Relaxed structures: VSi2

One point defect at a time was put into VSi2: Si vacancy; V-on-Si antisite; H interstitial. The perfect cell has 27 atoms. Its lattice was held, and the atoms relaxed.

A neutral Si vacancy in VSi2 (I4/mmm), 27-atom cell, relaxed in r2SCAN:
{"group": "I4mm", "cell": {"a": 9.36, "c": 7.739}, "sites": [["Si", "2a", 0, 0, 0.995], ["Si", "8c", 0.1656, 0.1656, 0.4994], ["Si", "8c", 0.1663, 0.1663, 0.1678], ["Si", "8d", 0, 0.3288, 0.6704], ["Si", "8d", 0, 0.3352, 0.9985], ["V", "2a", 0, 0, 0.3257], ["V", "8c", 0.1674, 0.1674, 0.8335], ["V", "8d", 0, 0.3322, 0.3329]]}

A neutral Si vacancy in VSi2 (I4/mmm), 27-atom cell, relaxed in PBEsol:
{"group": "I4mm", "cell": {"a": 9.335, "c": 7.749}, "sites": [["Si", "2a", 0, 0, 0.9922], ["Si", "8c", 0.1614, 0.1614, 0.5009], ["Si", "8c", 0.1669, 0.1669, 0.1669], ["Si", "8d", 0, 0.3293, 0.6714], ["Si", "8d", 0, 0.335, 0.998], ["V", "2a", 0, 0, 0.3211], ["V", "8c", 0.169, 0.169, 0.8345], ["V", "8d", 0, 0.3322, 0.3328]]}

A neutral V-on-Si antisite in VSi2 (I4/mmm), 27-atom cell, relaxed in r2SCAN:
{"group": "I4mm", "cell": {"a": 9.36, "c": 7.739}, "sites": [["Si", "2a", 0, 0, 0.0001], ["Si", "8c", 0.1663, 0.1663, 0.1682], ["Si", "8c", 0.1695, 0.1695, 0.4948], ["Si", "8d", 0, 0.3315, 0.6689], ["Si", "8d", 0, 0.3333, 0], ["V", "2a", 0, 0, 0.3291], ["V", "2a", 0, 0, 0.6696], ["V", "8c", 0.1667, 0.1667, 0.8352], ["V", "8d", 0, 0.3353, 0.3332]]}

A neutral V-on-Si antisite in VSi2 (I4/mmm), 27-atom cell, relaxed in PBEsol:
{"group": "I4mm", "cell": {"a": 9.335, "c": 7.749}, "sites": [["Si", "2a", 0, 0, 0.9994], ["Si", "8c", 0.1664, 0.1664, 0.1683], ["Si", "8c", 0.1686, 0.1686, 0.4949], ["Si", "8d", 0, 0.3317, 0.669], ["Si", "8d", 0, 0.3334, 0.9997], ["V", "2a", 0, 0, 0.3295], ["V", "2a", 0, 0, 0.671], ["V", "8c", 0.1667, 0.1667, 0.8351], ["V", "8d", 0, 0.3352, 0.3331]]}

A neutral H interstitial in VSi2 (I4/mmm), 27-atom cell, relaxed in r2SCAN:
{"group": "Imm2", "cell": {"a": 9.36, "b": 9.36, "c": 7.739}, "sites": [["H", "2b", 0, 0.5, 0.5632], ["Si", "2a", 0, 0, 0.0055], ["Si", "2a", 0, 0, 0.3363], ["Si", "4c", 0.1687, 0.5, 0.8384], ["Si", "4c", 0.1826, 0.5, 0.5014], ["Si", "4d", 0, 0.331, 0.3337], ["Si", "4d", 0, 0.3342, 0.007], ["Si", "8e", 0.1652, 0.1697, 0.8339], ["Si", "8e", 0.1664, 0.1666, 0.5064], ["V", "2a", 0, 0, 0.6708], ["V", "4c", 0.1673, 0.5, 0.1724], ["V", "4d", 0, 0.3343, 0.6709], ["V", "8e", 0.1663, 0.1668, 0.171]]}

A neutral H interstitial in VSi2 (I4/mmm), 27-atom cell, relaxed in PBEsol:
{"group": "Imm2", "cell": {"a": 9.335, "b": 9.335, "c": 7.749}, "sites": [["H", "2b", 0, 0.5, 0.5631], ["Si", "2a", 0, 0, 0.0056], ["Si", "2a", 0, 0, 0.3361], ["Si", "4c", 0.1687, 0.5, 0.8379], ["Si", "4c", 0.1832, 0.5, 0.5013], ["Si", "4d", 0, 0.3317, 0.3341], ["Si", "4d", 0, 0.3344, 0.0074], ["Si", "8e", 0.1651, 0.1699, 0.8336], ["Si", "8e", 0.1663, 0.1667, 0.5066], ["V", "2a", 0, 0, 0.6708], ["V", "4c", 0.1674, 0.5, 0.1724], ["V", "4d", 0, 0.3343, 0.6709], ["V", "8e", 0.1662, 0.1669, 0.1711]]}
